Computed properties of In2AlBSb4 (Amm2)

This crystal was built from In2AlBP4 (Amm2; itself made from InP by substitution) by replacing P by Sb.

r2SCAN: meta-GGA DFT (our DFT code), gave the structure
PBEsol: plane-wave DFT (VASP), relaxed for itself
PET-OMat-S: machine-learned potential, relaxed for itself

Computing times, on virtual CPUs of a shared AMD EPYC server
Method | k-points | One run
r2SCAN (our DFT code) | 10×6×6 | 2.1 min on 1 CPU
r2SCAN (VASP) | 10×6×6 | not given
PBEsol (VASP) | 10×6×6 | not given
SCAN (VASP) | 10×6×6 | not given
HSE06 (VASP) | 10×6×6 | not given
PET-OMat-S | n/a | under 1 s on 1 CPU
One run is the wall time to compute the 8-atom cell from scratch, at fixed geometry with those k-points, plus any analysis of its bands, orbitals and charges, which differs between methods. HSE06 (VASP) takes its exact exchange from every second k-point along each axis.

The hardness isn't simulated, but is estimated as 0.151 times the shear modulus, by Teter's empirical rule. In tests on known covalent crystals, that was typically within 20% of the measured hardness, and at times 50% off. It leaves out the hardening of real samples by alloying, dopants and other defects. The density of states is a broadened average over interpolated bands, and can be 20% or more from the value at the Fermi level itself.

The crystal is orthorhombic (Amm2). Its primitive cell in POSCAR format:
In2AlBSb4
1.0
4.3137 0 0
0 4.3245 6.2395
0 -4.3245 6.2395
B Al Sb In
1 1 4 2
Direct
0.5 0.5027 0.5027
0.5 0.0012 0.0012
0.5 0.8348 0.3793
0 0.8837 0.8837
0 0.3993 0.3993
0.5 0.3793 0.8348
0 0.4976 0.0015
0 0.0015 0.4976

At 0 K, PBEsol finds no imaginary vibration at the zone centre. In r2SCAN it is unstable against its elements.

Formation energy (eV/atom): r2SCAN gives 0.063, PBEsol gives 0.187, PET-OMat-S gives 0.154
Volume per atom (Å³): r2SCAN gives 29.10, PBEsol gives 28.63, PET-OMat-S gives 29.88
Bulk modulus (GPa): PBEsol gives 53, PET-OMat-S gives 49
Vickers hardness estimate (GPa): PBEsol gives 3.9, PET-OMat-S gives 3.6
Density of states at E_F (states/eV per atom): r2SCAN gives 0.04, PBEsol gives 0.07

It has no band gap in r2SCAN.